Relaxed structures: Ba3HfTi2O9

A uniaxial stress strained Ba3HfTi2O9 along [001]. Positive strain is tensile. The atoms and the rest of the lattice relaxed, so that the only stress is the imposed one.

Ba3HfTi2O9 (P4/mmm), unstable to distortion according to a learned potential, relaxed in PBE (VASP):
{"group": "P4/mmm", "cell": {"a": 4.095, "c": 12.187}, "sites": [["Ba", "1d", 0.5, 0.5, 0.5], ["Ba", "2h", 0.5, 0.5, 0.1752], ["Hf", "1a", 0, 0, 0], ["O", "1b", 0, 0, 0.5], ["O", "2f", 0, 0.5, 0], ["O", "2g", 0, 0, 0.1751], ["O", "4i", 0, 0.5, 0.3365], ["Ti", "2g", 0, 0, 0.3365]]}

Ba3HfTi2O9 (P4/mmm), -1% uniaxial strain along [001], relaxed in PBE (VASP):
{"group": "P4/mmm", "cell": {"a": 4.105, "c": 12.065}, "sites": [["Ba", "1d", 0.5, 0.5, 0.5], ["Ba", "2h", 0.5, 0.5, 0.1751], ["Hf", "1a", 0, 0, 0], ["O", "1b", 0, 0, 0.5], ["O", "2f", 0, 0.5, 0], ["O", "2g", 0, 0, 0.1751], ["O", "4i", 0, 0.5, 0.3366], ["Ti", "2g", 0, 0, 0.3365]]}

Ba3HfTi2O9 (P4/mmm), +1% uniaxial strain along [001], relaxed in PBE (VASP):
{"group": "P4/mmm", "cell": {"a": 4.085, "c": 12.309}, "sites": [["Ba", "1d", 0.5, 0.5, 0.5], ["Ba", "2h", 0.5, 0.5, 0.1752], ["Hf", "1a", 0, 0, 0], ["O", "1b", 0, 0, 0.5], ["O", "2f", 0, 0.5, 0], ["O", "2g", 0, 0, 0.1751], ["O", "4i", 0, 0.5, 0.3365], ["Ti", "2g", 0, 0, 0.3364]]}

Ba3HfTi2O9 (P4/mmm), +2% uniaxial strain along [001], relaxed in PBE (VASP):
{"group": "P4/mmm", "cell": {"a": 4.076, "c": 12.431}, "sites": [["Ba", "1d", 0.5, 0.5, 0.5], ["Ba", "2h", 0.5, 0.5, 0.1753], ["Hf", "1a", 0, 0, 0], ["O", "1b", 0, 0, 0.5], ["O", "2f", 0, 0.5, 0], ["O", "2g", 0, 0, 0.1751], ["O", "4i", 0, 0.5, 0.3365], ["Ti", "2g", 0, 0, 0.3364]]}

Ba3HfTi2O9 (P4/mmm), +2% uniaxial strain along [001], other dimensions held, relaxed in PBE (VASP):
{"group": "P4/mmm", "cell": {"a": 4.095, "c": 12.431}, "sites": [["Ba", "1d", 0.5, 0.5, 0.5], ["Ba", "2h", 0.5, 0.5, 0.1755], ["Hf", "1a", 0, 0, 0], ["O", "1b", 0, 0, 0.5], ["O", "2f", 0, 0.5, 0], ["O", "2g", 0, 0, 0.1751], ["O", "4i", 0, 0.5, 0.3365], ["Ti", "2g", 0, 0, 0.3363]]}
